Relaxed structures: Hf2TiSiO8

In Hf2TiSiO8, one Ti atom in 4 was replaced by Sc, Sb or Bi. All runs used one cell of 48 atoms, in which the atoms and the lattice relaxed.

Sc substituting for Ti in Hf2TiSiO8 (I-4m2), 1 in 4, spin-polarized, relaxed in r2SCAN:
{"group": "I-42m", "cell": {"a": 9.446, "c": 12.467}, "sites": [["Hf", "4c", 0, 0.5, 0], ["Hf", "4e", 0, 0, 0.2479], ["Hf", "8i", 0.2479, 0.2479, 0.6293], ["O", "8i", 0.0976, 0.0976, 0.0986], ["O", "8i", 0.0982, 0.0982, 0.6126], ["O", "8i", 0.1585, 0.1585, 0.7953], ["O", "8i", 0.1591, 0.1591, 0.2871], ["O", "16j", 0.0923, 0.4004, 0.15], ["O", "16j", 0.1532, 0.3373, 0.4641], ["Sc", "2b", 0, 0, 0.5], ["Si", "8i", 0.2478, 0.2478, 0.378], ["Ti", "2a", 0, 0, 0], ["Ti", "4d", 0, 0.5, 0.25]]}

Sc substituting for Ti in Hf2TiSiO8 (I-4m2), 1 in 4, spin-polarized, relaxed in PBEsol:
{"group": "I-42m", "cell": {"a": 9.44, "c": 12.421}, "sites": [["Hf", "4c", 0, 0.5, 0], ["Hf", "4e", 0, 0, 0.2478], ["Hf", "8i", 0.2477, 0.2477, 0.6291], ["O", "8i", 0.0976, 0.0976, 0.0987], ["O", "8i", 0.0979, 0.0979, 0.6126], ["O", "8i", 0.1584, 0.1584, 0.7941], ["O", "8i", 0.1589, 0.1589, 0.286], ["O", "16j", 0.092, 0.4003, 0.1497], ["O", "16j", 0.153, 0.3374, 0.4651], ["Sc", "2b", 0, 0, 0.5], ["Si", "8i", 0.2477, 0.2477, 0.3779], ["Ti", "2a", 0, 0, 0], ["Ti", "4d", 0, 0.5, 0.25]]}

Sb substituting for Ti in Hf2TiSiO8 (I-4m2), 1 in 4, spin-polarized, relaxed in r2SCAN:
{"group": "I-42m", "cell": {"a": 9.451, "c": 12.492}, "sites": [["Hf", "4c", 0, 0.5, 0], ["Hf", "4e", 0, 0, 0.2431], ["Hf", "8i", 0.2491, 0.2491, 0.1292], ["O", "8i", 0.097, 0.097, 0.0982], ["O", "8i", 0.098, 0.098, 0.6151], ["O", "8i", 0.1581, 0.1581, 0.7948], ["O", "8i", 0.1593, 0.1593, 0.2852], ["O", "16j", 0.0926, 0.4004, 0.15], ["O", "16j", 0.1532, 0.3366, 0.4641], ["Sb", "2b", 0, 0, 0.5], ["Si", "8i", 0.2476, 0.2476, 0.3772], ["Ti", "2a", 0, 0, 0], ["Ti", "4d", 0, 0.5, 0.25]]}

Sb substituting for Ti in Hf2TiSiO8 (I-4m2), 1 in 4, spin-polarized, relaxed in PBEsol:
{"group": "I-42m", "cell": {"a": 9.448, "c": 12.452}, "sites": [["Hf", "4c", 0, 0.5, 0], ["Hf", "4e", 0, 0, 0.2426], ["Hf", "8i", 0.2492, 0.2492, 0.1289], ["O", "8i", 0.097, 0.097, 0.0982], ["O", "8i", 0.098, 0.098, 0.6162], ["O", "8i", 0.1583, 0.1583, 0.794], ["O", "8i", 0.1589, 0.1589, 0.2841], ["O", "16j", 0.0919, 0.4001, 0.1497], ["O", "16j", 0.1527, 0.3361, 0.4653], ["Sb", "2b", 0, 0, 0.5], ["Si", "8i", 0.2471, 0.2471, 0.3772], ["Ti", "2a", 0, 0, 0], ["Ti", "4d", 0, 0.5, 0.25]]}

Bi substituting for Ti in Hf2TiSiO8 (I-4m2), 1 in 4, spin-polarized, relaxed in r2SCAN:
48
Lattice="-0.0418 6.6663 6.2386 6.7341 0 -6.2831 -6.6505 0 -6.194" pbc="T T T"
O 0.245 1.225 -10.497
Si 0.018 0.005 -9.419
O -1.542 0.005 -9.02
O 0.991 0.005 -8.114
Hf -3.361 0.005 -7.884
Ti 0.018 3.308 -7.768
Hf 3.412 0.005 -7.718
O 3.402 2.129 -7.272
O 0.001 4.634 -6.56
O -1.732 0.005 -6.517
O 0.15 2.06 -6.477
Si -3.323 3.29 -6.187
Hf -6.47 0.005 -6.087
Hf 0.296 0.005 -6.058
O 4.836 0.005 -5.977
O -4.395 0.005 -5.948
O 2.309 0.005 -5.892
O -2.077 3.202 -5.127
O -4.539 3.262 -5.094
O 2.153 3.413 -5.139
Hf 0.057 3.36 -4.672
Bi -2.824 0.005 -4.63
Ti 3.636 0.005 -4.593
O 0.203 5.451 -4.259
O 0.027 1.215 -4.182
O 3.087 1.334 -3.528
O -3.606 5.341 -3.484
O 3.129 5.376 -3.271
O -3.563 1.3 -3.226
Si -0.011 0.005 -3.069
Hf 3.315 3.341 -3.068
Hf -3.377 3.335 -3.023
O 5.383 3.241 -2.837
O 1.248 3.311 -2.792
O -1.309 3.434 -2.792
O -5.445 3.365 -2.747
O -1.36 0.005 -2.193
O 1.144 0.005 -1.937
Ti -0.024 3.368 -1.529
O 3.304 2.122 -1.158
O -3.389 4.553 -1.113
O 3.36 4.547 -1.033
O -0.041 2.042 -0.322
O 0.108 4.616 -0.239
Si -3.365 3.385 0.051
O -2.119 3.473 1.111
Hf 0.015 3.315 1.566
O -0.015 5.461 2.056

Bi substituting for Ti in Hf2TiSiO8 (I-4m2), 1 in 4, spin-polarized, relaxed in PBEsol:
48
Lattice="-0.0399 6.6611 6.2198 6.7228 0 -6.2623 -6.643 0 -6.1774" pbc="T T T"
O 0.251 1.226 -10.469
Si 0.025 0.005 -9.381
O -1.542 0.005 -8.986
O 1.007 0.005 -8.075
Hf -3.356 0.005 -7.865
Hf 3.39 0.005 -7.698
Ti 0.018 3.309 -7.741
O 3.398 2.127 -7.262
O -1.725 0.005 -6.512
O 0.148 2.059 -6.456
O -0.008 4.631 -6.531
Si -3.323 3.283 -6.172
Hf -6.455 0.005 -6.057
Hf 0.289 0.005 -6.033
O 4.829 0.005 -5.968
O -4.382 0.005 -5.939
O 2.303 0.005 -5.872
O -2.081 3.19 -5.093
O -4.541 3.262 -5.07
O 2.142 3.408 -5.113
Hf 0.054 3.357 -4.654
Bi -2.803 0.005 -4.612
Ti 3.632 0.005 -4.583
O 0.024 1.216 -4.18
O 0.211 5.444 -4.249
O 3.082 1.332 -3.52
O -3.601 5.339 -3.477
O 3.105 5.371 -3.257
O -3.578 1.299 -3.215
Si -0.017 0.005 -3.058
Hf 3.315 3.34 -3.067
Hf -3.368 3.33 -3.024
O 5.382 3.236 -2.831
O 1.247 3.3 -2.783
O -1.301 3.434 -2.789
O -5.436 3.371 -2.741
O -1.382 0.005 -2.2
O 1.137 0.005 -1.917
Ti -0.022 3.361 -1.522
O 3.3 2.116 -1.168
O -3.383 4.554 -1.125
O 3.358 4.543 -1.042
O -0.048 2.039 -0.311
O 0.108 4.611 -0.236
Si -3.363 3.387 0.048
O -2.121 3.481 1.127
Hf 0.014 3.313 1.566
O -0.015 5.454 2.04
